Relaxed structures: Cu3AsSe4

In Cu3AsSe4, one Se atom in 16 was replaced by P, Br or Sb. All runs used one cell of 32 atoms, in which the atoms and the lattice relaxed.

P substituting for Se in Cu3AsSe4 (P-43m), 1 in 16, relaxed in r2SCAN:
{"group": "R3m", "cell": {"a": 15.65, "c": 9.587}, "sites": [["As", "3a", 0, 0, 0.0184], ["As", "9b", 0.167, 0.334, 0.3345], ["Cu", "9b", 0.0822, 0.1645, 0.6676], ["Cu", "9b", 0.1577, 0.0789, 0.3242], ["Cu", "18c", 0.0008, 0.2501, 0.0001], ["P", "3a", 0, 0, 0.2589], ["Se", "9b", 0.0009, 0.5004, 0.2607], ["Se", "9b", 0.0846, 0.1692, 0.9157], ["Se", "9b", 0.1617, 0.0808, 0.5759], ["Se", "18c", 0.0865, 0.4147, 0.9143]]}

P substituting for Se in Cu3AsSe4 (P-43m), 1 in 16, relaxed in PBEsol:
{"group": "R3m", "cell": {"a": 15.544, "c": 9.526}, "sites": [["As", "3a", 0, 0, 0.0193], ["As", "9b", 0.167, 0.334, 0.3349], ["Cu", "9b", 0.0822, 0.1645, 0.6674], ["Cu", "9b", 0.1587, 0.0793, 0.3247], ["Cu", "18c", 0.0009, 0.2502, 0.9997], ["P", "3a", 0, 0, 0.2623], ["Se", "9b", 0.0009, 0.5004, 0.2638], ["Se", "9b", 0.0852, 0.1704, 0.9149], ["Se", "9b", 0.16, 0.08, 0.5749], ["Se", "18c", 0.0873, 0.414, 0.9131]]}

Br substituting for Se in Cu3AsSe4 (P-43m), 1 in 16, relaxed in r2SCAN:
{"group": "R3m", "cell": {"a": 15.609, "c": 9.866}, "sites": [["As", "3a", 0, 0, 0.9997], ["As", "9b", 0.0033, 0.5016, 0.0044], ["Br", "3a", 0, 0, 0.3223], ["Cu", "9b", 0.0832, 0.1664, 0.6625], ["Cu", "9b", 0.1831, 0.0916, 0.3426], ["Cu", "18c", 0.0017, 0.2495, 0.9952], ["Se", "9b", 0.0834, 0.1669, 0.9036], ["Se", "9b", 0.167, 0.334, 0.5923], ["Se", "9b", 0.1689, 0.0844, 0.5841], ["Se", "18c", 0.0855, 0.4146, 0.9063]]}

Br substituting for Se in Cu3AsSe4 (P-43m), 1 in 16, relaxed in PBEsol:
{"group": "R3m", "cell": {"a": 15.503, "c": 9.778}, "sites": [["As", "3a", 0, 0, 0.0015], ["As", "9b", 0.0035, 0.5017, 0.0052], ["Br", "3a", 0, 0, 0.3175], ["Cu", "9b", 0.0832, 0.1664, 0.662], ["Cu", "9b", 0.1819, 0.0909, 0.3425], ["Cu", "18c", 0.0023, 0.2499, 0.9952], ["Se", "9b", 0.084, 0.168, 0.9035], ["Se", "9b", 0.1669, 0.0835, 0.5834], ["Se", "9b", 0.1673, 0.3346, 0.596], ["Se", "18c", 0.0862, 0.4137, 0.9053]]}

Sb substituting for Se in Cu3AsSe4 (P-43m), 1 in 16, relaxed in r2SCAN:
{"group": "R3m", "cell": {"a": 15.707, "c": 9.756}, "sites": [["As", "3a", 0, 0, 0.0009], ["As", "9b", 0.0005, 0.5003, 0.0054], ["Cu", "9b", 0.0826, 0.1652, 0.6655], ["Cu", "9b", 0.1799, 0.0899, 0.3374], ["Cu", "18c", 0.0006, 0.2491, 0.9977], ["Sb", "3a", 0, 0, 0.2758], ["Se", "9b", 0.0008, 0.5004, 0.2622], ["Se", "9b", 0.0846, 0.1692, 0.9104], ["Se", "9b", 0.1644, 0.0822, 0.5797], ["Se", "18c", 0.0838, 0.4125, 0.9092]]}

Sb substituting for Se in Cu3AsSe4 (P-43m), 1 in 16, relaxed in PBEsol:
{"group": "R3m", "cell": {"a": 15.597, "c": 9.686}, "sites": [["As", "3a", 0, 0, 0.0017], ["As", "9b", 0.0004, 0.5002, 0.0058], ["Cu", "9b", 0.0826, 0.1652, 0.6654], ["Cu", "9b", 0.181, 0.0905, 0.3381], ["Cu", "18c", 0.0009, 0.2492, 0.9972], ["Sb", "3a", 0, 0, 0.279], ["Se", "9b", 0.0008, 0.5004, 0.2648], ["Se", "9b", 0.0854, 0.1707, 0.9094], ["Se", "9b", 0.1624, 0.0812, 0.5791], ["Se", "18c", 0.0844, 0.4121, 0.9081]]}
